Crystal record: Hf3TiIn2Al2 (I4mm)

This crystal was derived from Ti2InAl (P4/mmm) by replacing 75% of the Ti by Hf in an ordered pattern.

r2SCAN: meta-GGA DFT, gave the structure
PBEsol: plane-wave DFT, relaxed for itself
PET-OMAD-S: machine-learned potential, relaxed for itself

Computing times, on virtual CPUs of a shared AMD EPYC server
Method | k-points | One run
r2SCAN | 9×9×9 | 2.2 min on 1 CPU
PBEsol | 9×9×9 | 74 s on 1 CPU
r2SCAN+rVV10+SOC | 9×9×9 | 3.9 min on 4 CPUs
PET-OMAD-S | n/a | under 1 s on 1 CPU
One run is the wall time to compute the 8-atom cell from scratch, at fixed geometry with those k-points, plus any analysis of its bands, orbitals and charges, which differs between methods.

The density of states is a broadened average over interpolated bands, and can be 20% or more from the value at the Fermi level itself.

{"space_group": "I4mm (No. 107)", "abc_angstrom": [4.239, 4.239, 17.224], "angles": [90, 90, 90], "sites": [["Al", "4b", 0, 0.5, 0.2522], ["Hf", "2a", 0, 0, 0.134], ["Hf", "2a", 0, 0, 0.6357], ["Ti", "2a", 0, 0, 0.3645], ["Hf", "2a", 0, 0, 0.8658], ["In", "4b", 0, 0.5, 0.4978]]}

Property | Method and value
Formation energy (eV/atom) | r2SCAN gives −0.341, PBEsol gives −0.309, PET-OMAD-S gives −0.306
Volume per atom (Å³) | r2SCAN gives 19.35, PBEsol gives 18.93, PET-OMAD-S gives 19.02
Bulk modulus (GPa) | r2SCAN gives 111, PBEsol gives 112, PET-OMAD-S gives 103
Density of states within 0.4 eV of E_F (states/eV per atom) | r2SCAN gives 0.64, PBEsol gives 0.69
Shear modulus (GPa) | r2SCAN gives 61, PBEsol gives 57, PET-OMAD-S gives 55
Debye temperature from elasticity (K) | r2SCAN gives 316, PBEsol gives 306, PET-OMAD-S gives 300

It has no band gap in r2SCAN, and the states at the Fermi level are mainly Hf d and Ti d.

At 0 K, PBEsol finds no imaginary vibration at the zone centre. Its r2SCAN energy of mixing from Ti2InAl and Hf2InAl in the P4/mmm structure is +5 meV/atom.